Relaxed structures from a DFT study of InGaZnO4 (R3m) with Nb on 11.1% of the In sites (1.4×10²¹ cm⁻³); crystal with Ga and Zn in separate layers, periodic array of neutral dopants, at the undoped r2SCAN lattice

They can include metastable forms, forms that only their symmetry keeps from distorting, and reference structures, such as a clean host or a free molecule. Many lattices were held, and may come from another functional.

A doped cell (9 Ga, 8 In, 1 Nb, 36 O and 9 Zn atoms, net moment 1 μB), relaxed in r2SCAN on the undoped crystal's lattice:
63
Lattice="-4.966 8.6013 0 9.932 0 0 4.966 -0.9557 -8.5883" pbc="T T T"
Zn 3.309 1.904 -8.574
Zn 9.934 1.904 -8.574
O 4.968 0.924 -8.051
O 8.274 0.924 -8.051
O 3.293 3.833 -8.062
O 9.949 3.833 -8.062
O 4.979 6.725 -8.054
O 8.263 6.725 -8.054
O 11.587 0.913 -8.008
O 6.621 3.817 -8.036
O 1.655 6.693 -8.033
Ga 4.964 0.943 -6.071
Ga 8.279 0.943 -6.071
Ga 11.587 0.983 -6.068
O 3.315 1.919 -6.098
O 6.621 1.901 -6.065
O 9.928 1.919 -6.098
Ga 3.307 3.832 -6.07
Ga 6.621 3.82 -6.061
Ga 9.936 3.832 -6.07
O 1.655 4.778 -6.073
O 4.964 4.783 -6.111
O 8.278 4.783 -6.111
Ga 1.655 6.684 -6.066
Ga 4.952 6.684 -6.109
Ga 8.291 6.684 -6.109
O -0.005 7.633 -6.05
O 3.316 7.633 -6.05
O 6.621 7.652 -5.827
O 4.938 0.945 -4.101
O 8.304 0.945 -4.101
O 1.655 0.991 -4.092
O -0.01 3.83 -4.108
O 3.321 3.83 -4.108
O 6.621 3.834 -4.1
O -1.691 6.65 -4.116
O 1.655 6.691 -4.109
O 5.002 6.65 -4.116
Nb 6.621 7.627 -3.309
In 6.621 1.907 -3.071
In 3.314 1.934 -3.016
In 9.929 1.934 -3.016
In 1.655 4.786 -3.045
In 4.96 4.756 -2.994
In 8.282 4.756 -2.994
In -0.002 7.642 -3.05
In 3.313 7.642 -3.05
O 3.154 -0.066 -2.075
O 10.088 -0.066 -2.075
O 6.621 5.879 -2.061
O 6.621 0.003 -2.009
O 4.982 2.848 -1.958
O 8.261 2.848 -1.958
O 1.655 2.886 -1.973
O -0.007 5.759 -1.98
O 3.317 5.759 -1.98
Zn 6.621 0.009 -0.072
Zn 6.621 5.759 -0.062
Zn -1.683 8.588 -0.08
Zn 4.994 8.588 -0.08
Zn 1.655 2.862 -0.005
Zn 0.004 5.731 -0.007
Zn 3.307 5.731 -0.007

A doped cell (9 Ga, 8 In, 1 Nb, 36 O and 9 Zn atoms, net moment 1 μB), relaxed in r2SCAN on the undoped crystal's lattice:
63
Lattice="-4.966 8.6013 0 9.932 0 0 4.966 -0.9557 -8.5883" pbc="T T T"
Zn 1.655 4.787 -8.58
O 4.947 6.687 -8.062
O 8.296 6.685 -8.06
O 4.965 0.947 -8.031
O 8.276 0.947 -8.032
O 11.588 0.97 -8.048
O 3.315 3.823 -8.043
O 6.622 3.825 -8.037
O 9.928 3.822 -8.043
O 1.656 6.703 -8.024
O 6.623 7.642 -6.16
Ga 11.587 0.944 -6.081
Ga 4.962 0.953 -6.058
Ga 8.28 0.952 -6.058
O 6.621 1.912 -6.06
Ga 3.309 3.826 -6.071
Ga 6.621 3.828 -6.061
Ga 9.934 3.824 -6.07
O 1.655 4.778 -6.101
Ga 1.656 6.688 -6.061
Ga 4.976 6.695 -6.084
Ga 8.269 6.693 -6.082
O 3.3 1.907 -6.047
O 9.942 1.907 -6.049
O 4.965 4.794 -6.049
O 8.278 4.791 -6.049
O -0.011 7.638 -6.038
O 3.324 7.637 -6.039
O 1.653 0.846 -4.086
O 4.954 0.949 -4.086
O 8.285 0.95 -4.088
O 0.011 3.829 -4.113
O 3.3 3.831 -4.114
O 6.62 3.836 -4.089
O -1.753 6.742 -4.082
O 1.657 6.677 -4.109
O 5.069 6.747 -4.08
In 3.313 1.927 -3.057
In 9.927 1.926 -3.054
In 4.959 4.768 -3.051
In 8.284 4.768 -3.052
In 0.015 7.642 -3.053
In 6.62 1.911 -3.019
In 1.656 4.777 -3.026
In 3.296 7.645 -3.05
Nb 6.622 7.645 -3
O 3.217 -0.051 -2.007
O 6.62 -0.006 -1.975
O 10.018 -0.046 -2.004
O 1.656 2.842 -1.989
O 4.957 2.869 -1.979
O 8.283 2.87 -1.978
O -0.02 5.745 -1.999
O 3.333 5.746 -2
O 6.622 5.835 -1.994
Zn 0.009 0 -0.01
Zn 3.302 0 -0.01
Zn 6.623 0.001 0
Zn 1.655 2.865 -0.007
Zn 4.962 2.867 -0.011
Zn 8.28 2.867 -0.011
Zn 0 5.734 -0.023
Zn 3.312 5.733 -0.023
